Li4Cr3NiO8 (C2/m)

The starting structure is Materials Project mp-755661.

Method
VASP relaxed the atoms and the lattice in PBE+U, with PBE PAW potentials (Li_sv, O, Cr_pv, Ni_pv), a 520 eV cutoff, Gaussian smearing of 0.05 eV, U = 3.7 eV on Cr d, U = 6.2 eV on Ni d and 5×5×5 k-points along the computed cell's own vectors. r2SCAN was run once at that geometry, with no U, from the same starting spins. Its potential for Cr has the 3p shell in the core. The spins are collinear and spin–orbit coupling is left out, so no moment has an orbital part. An atom's moment is the part within a sphere round it, so the atoms' moments needn't add up to the cell's. In a test, such moments on V to Ni lay typically 0.2 to 0.4 μB from measured ordered moments. In a test, a search of spin orders like the one below ended with antiparallel spins for three in four known antiferromagnets, and with parallel ones for seven in eight ferromagnets.

Computing times, on virtual CPUs of a shared Intel Xeon server
Method | k-points | Work | Runs | Total CPU time
PBE+U (VASP) | 5×5×5 | 1 cell of 16 atoms, relaxed | 10 | 2.7 h
r2SCAN (VASP) | 5×5×5 | 1 cell of 16 atoms, fixed geometry | 1 | 42 min
A total includes any relaxation, mostly from another method's geometry, and further runs for band edges, spin states, other properties or references, whose cells and meshes can differ.

The PBE+U formation energy is against the pure elements, each relaxed by the same method but with no U on Cr or Ni. It includes the fitted corrections of Wang et al. (2021) that the Materials Project uses: −0.687 eV for each O, −1.999 eV for each Cr and −2.541 eV for each Ni. In a test on known compounds, such values lay typically 0.05 eV per atom from measured enthalpies, and over 0.18 in one case of ten. It doesn't show whether the crystal is stable against other compounds.

Structure
The crystal is monoclinic (C2/m). Its 16-atom cell in fractional coordinates:
a, b, c = 5.91, 5.91, 5.099 Å; α, β, γ = 106.8°, 106.8°, 60.04°
Li 0.75 0.75 0.5077
Li 0.25 0.25 0.4923
Li 0 0.5 0
Li 0.5 0 0
O 0.385 0.385 0.2659
O 0.8863 0.8863 0.2529
O 0.1206 0.6547 0.7601
O 0.8794 0.3453 0.2399
O 0.3453 0.8794 0.2399
O 0.615 0.615 0.7341
O 0.6547 0.1206 0.7601
O 0.1137 0.1137 0.7471
Cr 0.251 0.749 0.5
Cr 0.749 0.251 0.5
Cr 0 0 0
Ni 0.5 0.5 0

Spin moments in μB, in the same order of atoms:
PBE+U: 0.00 0.00 0.00 0.00 0.01 −0.01 −0.01 −0.01 −0.01 0.01 −0.01 −0.01 2.93 2.93 2.24 1.76
r2SCAN: 0.00 0.00 0.00 0.00 0.03 0.01 0.03 0.03 0.03 0.03 0.03 0.01 2.80 2.80 2.40 1.57

Results
Property | Method and value
Net spin moment of the 16-atom cell | PBE+U gives 10.00 μB, r2SCAN gives 10.00 μB
Formation energy | PBE+U gives −2.195 eV/atom
Volume | PBE+U gives 9.09 Å³ per atom

In PBE+U the state given has parallel spins, and a gap at the computed k-points. Its spins started with sizes of 4 μB on Cr and 3 μB on Ni. The crystal was first relaxed from a start with parallel spins, and two other patterns of signs were then tried at that geometry. The first state is the one given. The nearest other had antiparallel spins that don't cancel, with a net moment of 2.00 μB for this cell, and lay 4 meV per atom of Cr or Ni above it. So small a difference leaves the true order open. The relaxation kept the symmetry of the atoms and their starting spins. Any distortions of under 0.02 Å were then averaged out.